Computed properties of Ti6CN2 (P42/mnm)

The starting structure is a calculated one from the Alexandria database (agm005584877).

Method
Structure relaxed by r2SCAN in our DFT code. Also run on that structure: the hybrid HSE06 (our DFT code). Relaxed separately: PBEsol (our DFT code).

Computing times, on virtual CPUs of a shared AMD EPYC server
Method | k-points | One run
r2SCAN (our DFT code) | 7×7×4 | 58 s on 1 CPU
r2SCAN (VASP) | 7×7×4 | not given
PBEsol (our DFT code) | 7×7×4 | 39 s on 1 CPU
mBEEF (VASP) | 7×7×4 | not given
r2SCAN+D3(BJ)-ATM (our DFT code) | 7×7×4 | 48 s on 1 CPU
HSE06 (our DFT code) | 7×7×4 | 68 s on 8 CPUs
PBEsol+DMFT (w2dynamics) | 8×8×4 | not given
One run is the wall time to compute the 18-atom cell from scratch, at fixed geometry with those k-points, plus any analysis of its bands, orbitals and charges, which differs between methods. DMFT's k-points and times are for primitive cells, which can have fewer atoms, and one run covers its bands and all the iterations of its loop.

The formation energy's elemental references include diamond-cubic C. HSE06 tends to make a metal's bands too wide and its moments too large, so a GGA is often nearer to measurement. The density of states is a broadened average over interpolated bands, and can be 20% or more from the value at the Fermi level itself.

Structure
The crystal is tetragonal (P42/mnm). Its primitive cell in fractional coordinates:
a, b, c = 4.958, 4.958, 9.18 Å; α, β, γ = 90°, 90°, 90°
C 0 0 0
C 0.5 0.5 0.5
N 0 0 0.3344
N 0 0 0.6656
N 0.5 0.5 0.8344
N 0.5 0.5 0.1656
Ti 0.2982 0.2982 0
Ti 0.7018 0.7018 0
Ti 0.2018 0.7982 0.5
Ti 0.7982 0.2018 0.5
Ti 0.2971 0.2971 0.3302
Ti 0.7029 0.7029 0.6698
Ti 0.2029 0.7971 0.8302
Ti 0.7971 0.2029 0.1698
Ti 0.7029 0.7029 0.3302
Ti 0.2971 0.2971 0.6698
Ti 0.7971 0.2029 0.8302
Ti 0.2029 0.7971 0.1698

Properties
Property | Method and value
Formation energy (eV/atom) | r2SCAN gives −1.253, PBEsol gives −1.229
Volume per atom (Å³) | r2SCAN gives 12.54, PBEsol gives 12.29
Bulk modulus (GPa) | PBEsol gives 212
Density of states within 0.4 eV of E_F (states/eV per atom) | r2SCAN gives 0.50, HSE06 gives 0.38, PBEsol gives 0.55
Shear modulus (GPa) | PBEsol gives 130
Debye temperature from elasticity (K) | PBEsol gives 737

It has no band gap in r2SCAN, and the states at the Fermi level are mainly Ti d. It has none in HSE06 either. Dynamical mean-field theory (PBEsol+DMFT in w2dynamics; U = 4.6 eV and J = 0.57 eV on Ti d; a static U of 6 eV on N p) describes the paramagnet at 600 K. Such results depend on U and J, and some true Mott insulators stay metals. The paramagnet is a Fermi liquid. It has a mass enhancement of 1.2 and no large unscreened d moment.

Stability
At 0 K, PBEsol finds no imaginary vibration at the zone centre.